Computed properties of MoIrCo3Ni3 (P-4m2)

The starting structure is that of IrCo3 (Pm-3m), with 1/2 of the Co replaced by Ni and 1/2 of the Ir replaced by Mo in one ordered arrangement.

Structure relaxed by PBEsol in the program VASP. Also run on that structure: v2-sregTM (VASP). Relaxed separately: the hybrid HSE06 (our DFT code) and the machine-learned potential MACE-MPA-0.

Computing times, on virtual CPUs of a shared AMD EPYC server
Method | k-points | One run
PBEsol (VASP) | 11×11×6 | not given
v2-sregTM (VASP) | 11×11×6 | not given
r2SCAN (our DFT code) | 11×11×6 | 2.3 min on 1 CPU
HSE06 (our DFT code) | 9×9×5 | 66 s on 16 CPUs
MACE-MPA-0 | n/a | under 1 s on 1 CPU
One run is the wall time to compute the 8-atom cell from scratch, at fixed geometry with those k-points, plus any analysis of its bands, orbitals and charges, which differs between methods.

HSE06 tends to make a metal's bands too wide and its moments too large, so a GGA is often nearer to measurement. v2-sregTM is a simplified and regularised form of Tao and Mo's meta-GGA. The density of states is a broadened average over interpolated bands, and can be 20% or more from the value at the Fermi level itself. The spins were started parallel, and another order may lie lower.

The crystal is tetragonal (P-4m2). Its primitive cell in fractional coordinates:
a, b, c = 3.561, 3.561, 7.137 Å; α, β, γ = 90°, 90°, 90°
Co 0 0.5 0.247
Co 0.5 0.5 0
Co 0.5 0 0.753
Ni 0.5 0 0.2463
Ni 0 0.5 0.7537
Ni 0.5 0.5 0.5
Mo 0 0 0
Ir 0 0 0.5

At 0 K, r2SCAN in our DFT code finds no imaginary vibration at the zone centre. In PBEsol it is unstable against its elements.

Property | Method and value
Formation energy (eV/atom) | PBEsol gives 0.033, MACE-MPA-0 gives 0.038
Spin moment per atom (μB) | PBEsol gives 0.43, HSE06 gives 1.34, v2-sregTM gives 0.55
Volume per atom (Å³) | PBEsol gives 11.31, MACE-MPA-0 gives 11.80
Bulk modulus (GPa) | MACE-MPA-0 gives 217
Density of states at E_F (states/eV per atom) | PBEsol gives 1.26, HSE06 gives 0.33, v2-sregTM gives 1.05

It has no band gap in PBEsol, and the states at the Fermi level are mainly Co d and Ni d. It has none in HSE06 either. In Quantum ESPRESSO, PBEsol gives a spin moment per atom of 0.50 μB.